BaZnGa3 (I-4m2)

This crystal was modelled from BaMgGa3 (I-4m2) by replacing Mg by Zn.

How was it computed?
Structure relaxed by r2SCAN in our DFT code. Relaxed separately: the hybrid HSE06 (our DFT code), PBEsol (our DFT code) and the machine-learned potential PET-MAD-S 1.6.

Computing times, on virtual CPUs of a shared AMD EPYC server
Method | k-points | One run
r2SCAN (our DFT code) | 9×9×9 | 64 s on 1 CPU
PBEsol (our DFT code) | 9×9×9 | 43 s on 1 CPU
r2SCAN+rVV10 (our DFT code) | 9×9×9 | 32 s on 1 CPU
TM (VASP) | 9×9×9 | not given
HSE06 (our DFT code) | 7×7×7 | 46 s on 4 CPUs
PET-MAD-S 1.6 | n/a | under 1 s on 1 CPU
One run is the wall time to compute the 5-atom cell from scratch, at fixed geometry with those k-points, plus any analysis of its bands, orbitals and charges, which differs between methods.

HSE06 tends to make a metal's bands too wide and its moments too large, so a GGA is often nearer to measurement. The density of states is a broadened average over interpolated bands, and can be 20% or more from the value at the Fermi level itself.

Where are the atoms?
The crystal is tetragonal (I-4m2). Its primitive cell in extended XYZ format, in Å:
5
Lattice="0 4.5031 0 4.5031 0 0 -2.2516 -2.2516 -5.4336" pbc="T T T"
Zn 0 2.252 -2.717
Ga 2.252 0 -2.717
Ga 2.252 2.252 -1.324
Ga 0 0 -4.11
Ba 0 0 0

What does the calculation predict?
Property | Method and value
Formation energy (eV/atom) | r2SCAN gives −0.455, HSE06 gives −0.434, PBEsol gives −0.429, PET-MAD-S 1.6 gives −0.469
Volume per atom (Å³) | r2SCAN gives 22.04, HSE06 gives 22.34, PBEsol gives 21.34, PET-MAD-S 1.6 gives 21.95
Bulk modulus (GPa) | HSE06 gives 50, PBEsol gives 55, PET-MAD-S 1.6 gives 49
Density of states at E_F (states/eV per atom) | r2SCAN gives 0.33, HSE06 gives 0.29, PBEsol gives 0.34
Shear modulus (GPa) | PBEsol gives 35, PET-MAD-S 1.6 gives 34
Debye temperature from elasticity (K) | PBEsol gives 279, PET-MAD-S 1.6 gives 276

It has no band gap in r2SCAN, and the states at the Fermi level are mainly Ga p. It has none in HSE06 either. Local-orbital vdW-DF2 in the program SIESTA disagrees on the volume per atom, giving 26.21 Å³.

What is known of its stability?
At 0 K, r2SCAN finds no imaginary vibration at the zone centre.